Relaxed structures: Y6NiSn2

In Y6NiSn2, one Sn atom in 6 was replaced by Ge or Pb. All runs used one cell of 27 atoms, in which the atoms and the lattice relaxed.

Y6NiSn2 (P-62m), relaxed in r2SCAN:
{"group": "P-62m", "cell": {"a": 8.508, "c": 3.923}, "sites": [["Ni", "1a", 0, 0, 0], ["Sn", "2d", "1/3", "2/3", 0.5], ["Y", "3f", 0, 0.4017, 0], ["Y", "3g", 0, 0.7629, 0.5]]}

Y6NiSn2 (P-62m), relaxed in r2SCAN+SOC:
{"group": "P-62m", "cell": {"a": 8.501, "c": 3.929}, "sites": [["Ni", "1a", 0, 0, 0], ["Sn", "2d", "1/3", "2/3", 0.5], ["Y", "3f", 0, 0.5982, 0], ["Y", "3g", 0, 0.2371, 0.5]]}

Y6NiSn2 (P-62m), relaxed in HSE06:
{"group": "P-62m", "cell": {"a": 8.664, "c": 3.783}, "sites": [["Ni", "1a", 0, 0, 0], ["Sn", "2d", "1/3", "2/3", 0.5], ["Y", "3f", 0, 0.3999, 0], ["Y", "3g", 0, 0.7644, 0.5]]}

Ge substituting for Sn in Y6NiSn2 (P-62m), 1 in 6, relaxed in r2SCAN:
{"group": "P-6", "cell": {"a": 8.439, "c": 11.801}, "sites": [["Ge", "1a", 0, 0, 0], ["Ni", "1f", "2/3", "1/3", 0.5], ["Ni", "2i", "2/3", "1/3", 0.1656], ["Sn", "1c", "1/3", "2/3", 0], ["Sn", "2g", 0, 0, 0.3414], ["Sn", "2h", "1/3", "2/3", 0.3212], ["Y", "3j", 0.4286, 0.3346, 0], ["Y", "3k", 0.0742, 0.3435, 0.5], ["Y", "6l", 0.0623, 0.3154, 0.1623], ["Y", "6l", 0.43, 0.3357, 0.3322]]}

Ge substituting for Sn in Y6NiSn2 (P-62m), 1 in 6, relaxed in PBEsol:
{"group": "P-6", "cell": {"a": 8.419, "c": 11.308}, "sites": [["Ge", "1a", 0, 0, 0], ["Ni", "1f", "2/3", "1/3", 0.5], ["Ni", "2i", "2/3", "1/3", 0.1651], ["Sn", "1c", "1/3", "2/3", 0], ["Sn", "2g", 0, 0, 0.3479], ["Sn", "2h", "1/3", "2/3", 0.314], ["Y", "3j", 0.4278, 0.3353, 0], ["Y", "3k", 0.0776, 0.3497, 0.5], ["Y", "6l", 0.0611, 0.313, 0.1627], ["Y", "6l", 0.4294, 0.3353, 0.3325]]}

Ge substituting for Sn in Y6NiSn2 (P-62m), 1 in 6, relaxed in r2SCAN+SOC:
{"group": "P-6", "cell": {"a": 8.407, "c": 11.89}, "sites": [["Ge", "1a", 0, 0, 0], ["Ni", "1f", "2/3", "1/3", 0.5], ["Ni", "2i", "2/3", "1/3", 0.1657], ["Sn", "1c", "1/3", "2/3", 0], ["Sn", "2g", 0, 0, 0.3399], ["Sn", "2h", "1/3", "2/3", 0.323], ["Y", "3j", 0.4281, 0.334, 0], ["Y", "3k", 0.0734, 0.3416, 0.5], ["Y", "6l", 0.063, 0.3161, 0.1622], ["Y", "6l", 0.4297, 0.3357, 0.3322]]}

Ge substituting for Sn in Y6NiSn2 (P-62m), 1 in 6, relaxed in HSE06:
{"group": "P-6", "cell": {"a": 8.554, "c": 11.494}, "sites": [["Ge", "1a", 0, 0, 0], ["Ni", "1f", "2/3", "1/3", 0.5], ["Ni", "2i", "2/3", "1/3", 0.1659], ["Sn", "1c", "1/3", "2/3", 0], ["Sn", "2g", 0, 0, 0.3502], ["Sn", "2h", "1/3", "2/3", 0.3108], ["Y", "3j", 0.4317, 0.3378, 0], ["Y", "3k", 0.0797, 0.3544, 0.5], ["Y", "6l", 0.0582, 0.3096, 0.1626], ["Y", "6l", 0.431, 0.336, 0.333]]}

Pb substituting for Sn in Y6NiSn2 (P-62m), 1 in 6, relaxed in r2SCAN:
{"group": "P-6", "cell": {"a": 8.53, "c": 11.747}, "sites": [["Ni", "1f", "2/3", "1/3", 0.5], ["Ni", "2i", "2/3", "1/3", 0.167], ["Pb", "1a", 0, 0, 0], ["Sn", "1c", "1/3", "2/3", 0], ["Sn", "2g", 0, 0, 0.33], ["Sn", "2h", "1/3", "2/3", 0.3374], ["Y", "3j", 0.4313, 0.3342, 0], ["Y", "3k", 0.0658, 0.3288, 0.5], ["Y", "6l", 0.0706, 0.3387, 0.1678], ["Y", "6l", 0.4296, 0.333, 0.3335]]}

Pb substituting for Sn in Y6NiSn2 (P-62m), 1 in 6, relaxed in PBEsol:
{"group": "P-6", "cell": {"a": 8.565, "c": 11.107}, "sites": [["Ni", "1f", "2/3", "1/3", 0.5], ["Ni", "2i", "2/3", "1/3", 0.1675], ["Pb", "1a", 0, 0, 0], ["Sn", "1c", "1/3", "2/3", 0], ["Sn", "2g", 0, 0, 0.3283], ["Sn", "2h", "1/3", "2/3", 0.34], ["Y", "3j", 0.4308, 0.3345, 0], ["Y", "3k", 0.0638, 0.3278, 0.5], ["Y", "6l", 0.0692, 0.3387, 0.1679], ["Y", "6l", 0.4286, 0.3331, 0.3336]]}

Pb substituting for Sn in Y6NiSn2 (P-62m), 1 in 6, relaxed in r2SCAN+SOC:
{"group": "P-6", "cell": {"a": 8.513, "c": 11.784}, "sites": [["Ni", "1f", "2/3", "1/3", 0.5], ["Ni", "2i", "2/3", "1/3", 0.167], ["Pb", "1a", 0, 0, 0], ["Sn", "1c", "1/3", "2/3", 0], ["Sn", "2g", 0, 0, 0.331], ["Sn", "2h", "1/3", "2/3", 0.3363], ["Y", "3j", 0.4313, 0.3343, 0], ["Y", "3k", 0.0666, 0.3301, 0.5], ["Y", "6l", 0.0702, 0.3375, 0.1677], ["Y", "6l", 0.4294, 0.333, 0.3335]]}

Pb substituting for Sn in Y6NiSn2 (P-62m), 1 in 6, relaxed in HSE06:
{"group": "P-6", "cell": {"a": 8.677, "c": 11.361}, "sites": [["Ni", "1f", "2/3", "1/3", 0.5], ["Ni", "2i", "2/3", "1/3", 0.1671], ["Pb", "1a", 0, 0, 0], ["Sn", "1c", "1/3", "2/3", 0], ["Sn", "2g", 0, 0, 0.3255], ["Sn", "2h", "1/3", "2/3", 0.3431], ["Y", "3j", 0.4328, 0.3343, 0], ["Y", "3k", 0.0615, 0.3238, 0.5], ["Y", "6l", 0.07, 0.3408, 0.168], ["Y", "6l", 0.4313, 0.3335, 0.3334]]}
